Relaxed structures: TaV2Si6

Biaxial strain was applied to TaV2Si6 in the (001) plane. Positive strain is tensile. Indices refer to the conventional cell of the ordered crystal (C222). On the hexagonal axes of the simpler crystal in which V and Ta aren't told apart, (001) is of the type {0001}. The atoms and the rest of the lattice relaxed, so that the only stress is the imposed one.

TaV2Si6 (C222), relaxed in vdW-DF3-opt2 (Quantum ESPRESSO):
{"group": "C222", "cell": {"a": 4.678, "b": 8.032, "c": 6.434}, "sites": [["Si", "4g", 0, 0.3379, 0], ["Si", "8l", 0.2388, 0.4159, 0.34], ["Ta", "2a", 0, 0, 0], ["V", "4k", 0.25, 0.25, 0.669]]}

TaV2Si6 (C222), -1.5% biaxial strain in the (001) plane, relaxed in r2SCAN (VASP):
{"group": "C222", "cell": {"a": 4.585, "b": 7.867, "c": 6.437}, "sites": [["Si", "4g", 0, 0.3382, 0], ["Si", "8l", 0.2384, 0.4164, 0.34], ["Ta", "2a", 0, 0, 0], ["V", "4k", 0.25, 0.25, 0.6686]]}

TaV2Si6 (C222), -1.5% biaxial strain in the (001) plane, relaxed in PBEsol (VASP):
{"group": "C222", "cell": {"a": 4.571, "b": 7.851, "c": 6.437}, "sites": [["Si", "4g", 0, 0.3375, 0], ["Si", "8l", 0.2397, 0.4162, 0.34], ["Ta", "2a", 0, 0, 0], ["V", "4k", 0.25, 0.25, 0.6685]]}

TaV2Si6 (C222), -1.5% biaxial strain in the (001) plane, relaxed in vdW-DF3-opt2 (Quantum ESPRESSO):
{"group": "C222", "cell": {"a": 4.608, "b": 7.912, "c": 6.47}, "sites": [["Si", "4g", 0, 0.3376, 0], ["Si", "8l", 0.2397, 0.4161, 0.34], ["Ta", "2a", 0, 0, 0], ["V", "4k", 0.25, 0.25, 0.6686]]}

TaV2Si6 (C222), +1.5% biaxial strain in the (001) plane, relaxed in r2SCAN (VASP):
{"group": "C222", "cell": {"a": 4.725, "b": 8.107, "c": 6.371}, "sites": [["Si", "4g", 0, 0.339, 0], ["Si", "8l", 0.236, 0.4159, 0.34], ["Ta", "2a", 0, 0, 0], ["V", "4k", 0.25, 0.25, 0.6693]]}

TaV2Si6 (C222), +1.5% biaxial strain in the (001) plane, relaxed in PBEsol (VASP):
{"group": "C222", "cell": {"a": 4.711, "b": 8.09, "c": 6.368}, "sites": [["Si", "4g", 0, 0.3382, 0], ["Si", "8l", 0.2378, 0.4157, 0.34], ["Ta", "2a", 0, 0, 0], ["V", "4k", 0.25, 0.25, 0.6692]]}

TaV2Si6 (C222), +1.5% biaxial strain in the (001) plane, relaxed in vdW-DF3-opt2 (Quantum ESPRESSO):
{"group": "C222", "cell": {"a": 4.748, "b": 8.153, "c": 6.403}, "sites": [["Si", "4g", 0, 0.3382, 0], ["Si", "8l", 0.238, 0.4155, 0.34], ["Ta", "2a", 0, 0, 0], ["V", "4k", 0.25, 0.25, 0.6693]]}

TaV2Si6 (C222), +3% biaxial strain in the (001) plane, relaxed in r2SCAN (VASP):
{"group": "C222", "cell": {"a": 4.795, "b": 8.227, "c": 6.341}, "sites": [["Si", "4g", 0, 0.3392, 0], ["Si", "8l", 0.235, 0.4156, 0.3399], ["Ta", "2a", 0, 0, 0], ["V", "4k", 0.25, 0.25, 0.6696]]}

TaV2Si6 (C222), +3% biaxial strain in the (001) plane, relaxed in PBEsol (VASP):
{"group": "C222", "cell": {"a": 4.78, "b": 8.209, "c": 6.337}, "sites": [["Si", "4g", 0, 0.3384, 0], ["Si", "8l", 0.2371, 0.4153, 0.34], ["Ta", "2a", 0, 0, 0], ["V", "4k", 0.25, 0.25, 0.6696]]}

TaV2Si6 (C222), +3% biaxial strain in the (001) plane, relaxed in vdW-DF3-opt2 (Quantum ESPRESSO):
{"group": "C222", "cell": {"a": 4.819, "b": 8.273, "c": 6.372}, "sites": [["Si", "4g", 0, 0.3384, 0], ["Si", "8l", 0.2374, 0.4152, 0.34], ["Ta", "2a", 0, 0, 0], ["V", "4k", 0.25, 0.25, 0.6697]]}

TaV2Si6 (C222), +3% biaxial strain in the (001) plane, other dimensions held, relaxed in r2SCAN (VASP):
{"group": "C222", "cell": {"a": 4.795, "b": 8.227, "c": 6.402}, "sites": [["Si", "4g", 0, 0.3391, 0], ["Si", "8l", 0.2354, 0.4159, 0.3398], ["Ta", "2a", 0, 0, 0], ["V", "4k", 0.25, 0.25, 0.6694]]}

TaV2Si6 (C222), +3% biaxial strain in the (001) plane, other dimensions held, relaxed in PBEsol (VASP):
{"group": "C222", "cell": {"a": 4.78, "b": 8.209, "c": 6.4}, "sites": [["Si", "4g", 0, 0.3383, 0], ["Si", "8l", 0.2374, 0.4156, 0.3398], ["Ta", "2a", 0, 0, 0], ["V", "4k", 0.25, 0.25, 0.6694]]}

TaV2Si6 (C222), +3% biaxial strain in the (001) plane, other dimensions held, relaxed in vdW-DF3-opt2 (Quantum ESPRESSO):
{"group": "C222", "cell": {"a": 4.819, "b": 8.273, "c": 6.435}, "sites": [["Si", "4g", 0, 0.3383, 0], ["Si", "8l", 0.2377, 0.4155, 0.3399], ["Ta", "2a", 0, 0, 0], ["V", "4k", 0.25, 0.25, 0.6695]]}
